Relaxed structures: MoP

Biaxial strain was applied to MoP in the (10-10) plane. Positive strain is tensile. The atoms and the rest of the lattice relaxed, so that the only stress is the imposed one.

MoP (P-6m2), relaxed in vdW-DF (SIESTA):
{"group": "P-6m2", "cell": {"a": 3.294, "c": 3.237}, "sites": [["Mo", "1e", "2/3", "1/3", 0], ["P", "1b", 0, 0, 0.5]]}

MoP (P-6m2), +1.5% biaxial strain in the (10-10) plane, relaxed in PBEsol (our DFT code):
{"group": "Amm2", "cell": {"a": 3.221, "b": 3.255, "c": 5.488}, "sites": [["Mo", "2a", 0, 0, 0.9987], ["P", "2b", 0.5, 0, 0.3346]]}

MoP (P-6m2), +1.5% biaxial strain in the (10-10) plane, relaxed in PBE (VASP):
{"group": "Amm2", "cell": {"a": 3.243, "b": 3.289, "c": 5.548}, "sites": [["Mo", "2a", 0, 0, 0.0012], ["P", "2b", 0.5, 0, 0.6655]]}

MoP (P-6m2), +1.5% biaxial strain in the (10-10) plane, relaxed in r2SCAN (our DFT code):
{"group": "Amm2", "cell": {"a": 3.23, "b": 3.283, "c": 5.541}, "sites": [["Mo", "2a", 0, 0, 0.0011], ["P", "2b", 0.5, 0, 0.6656]]}

MoP (P-6m2), +1.5% biaxial strain in the (10-10) plane, relaxed in vdW-DF (SIESTA):
{"group": "Amm2", "cell": {"a": 3.285, "b": 3.343, "c": 5.641}, "sites": [["Mo", "2a", 0, 0, 0.0012], ["P", "2b", 0.5, 0, 0.6655]]}

MoP (P-6m2), +3% biaxial strain in the (10-10) plane, relaxed in PBEsol (our DFT code):
{"group": "Amm2", "cell": {"a": 3.269, "b": 3.303, "c": 5.424}, "sites": [["Mo", "2a", 0, 0, 0.0024], ["P", "2b", 0.5, 0, 0.6642]]}

MoP (P-6m2), +3% biaxial strain in the (10-10) plane, relaxed in PBE (VASP):
{"group": "Amm2", "cell": {"a": 3.291, "b": 3.338, "c": 5.487}, "sites": [["Mo", "2a", 0, 0, 0.9977], ["P", "2b", 0.5, 0, 0.3356]]}

MoP (P-6m2), +3% biaxial strain in the (10-10) plane, relaxed in r2SCAN (our DFT code):
{"group": "Amm2", "cell": {"a": 3.278, "b": 3.331, "c": 5.482}, "sites": [["Mo", "2a", 0, 0, 0.998], ["P", "2b", 0.5, 0, 0.3354]]}

MoP (P-6m2), +3% biaxial strain in the (10-10) plane, relaxed in vdW-DF (SIESTA):
{"group": "Amm2", "cell": {"a": 3.334, "b": 3.393, "c": 5.582}, "sites": [["Mo", "2a", 0, 0, 0.0022], ["P", "2b", 0.5, 0, 0.6645]]}

MoP (P-6m2), +4.5% biaxial strain in the (10-10) plane, relaxed in PBEsol (our DFT code):
{"group": "Amm2", "cell": {"a": 3.316, "b": 3.351, "c": 5.365}, "sites": [["Mo", "2a", 0, 0, 0.0035], ["P", "2b", 0.5, 0, 0.6632]]}

MoP (P-6m2), +4.5% biaxial strain in the (10-10) plane, relaxed in PBE (VASP):
{"group": "Amm2", "cell": {"a": 3.339, "b": 3.387, "c": 5.429}, "sites": [["Mo", "2a", 0, 0, 0.0032], ["P", "2b", 0.5, 0, 0.6635]]}

MoP (P-6m2), +4.5% biaxial strain in the (10-10) plane, relaxed in r2SCAN (our DFT code):
{"group": "Amm2", "cell": {"a": 3.325, "b": 3.38, "c": 5.428}, "sites": [["Mo", "2a", 0, 0, 0.9972], ["P", "2b", 0.5, 0, 0.3362]]}

MoP (P-6m2), +4.5% biaxial strain in the (10-10) plane, relaxed in vdW-DF (SIESTA):
{"group": "Amm2", "cell": {"a": 3.383, "b": 3.442, "c": 5.525}, "sites": [["Mo", "2a", 0, 0, 0.003], ["P", "2b", 0.5, 0, 0.6636]]}

MoP (P-6m2), +4.5% biaxial strain in the (10-10) plane, other dimensions held, relaxed in PBEsol (our DFT code):
{"group": "Amm2", "cell": {"a": 3.316, "b": 3.351, "c": 5.554}, "sites": [["Mo", "2a", 0, 0, 0.0017], ["P", "2b", 0.5, 0, 0.665]]}

MoP (P-6m2), +4.5% biaxial strain in the (10-10) plane, other dimensions held, relaxed in PBE (VASP):
{"group": "Amm2", "cell": {"a": 3.339, "b": 3.387, "c": 5.613}, "sites": [["Mo", "2a", 0, 0, 0.0015], ["P", "2b", 0.5, 0, 0.6651]]}

MoP (P-6m2), +4.5% biaxial strain in the (10-10) plane, other dimensions held, relaxed in r2SCAN (our DFT code):
{"group": "Amm2", "cell": {"a": 3.325, "b": 3.38, "c": 5.602}, "sites": [["Mo", "2a", 0, 0, 0.9986], ["P", "2b", 0.5, 0, 0.3347]]}

MoP (P-6m2), +4.5% biaxial strain in the (10-10) plane, other dimensions held, relaxed in vdW-DF (SIESTA):
{"group": "Amm2", "cell": {"a": 3.383, "b": 3.442, "c": 5.705}, "sites": [["Mo", "2a", 0, 0, 0.0015], ["P", "2b", 0.5, 0, 0.6652]]}
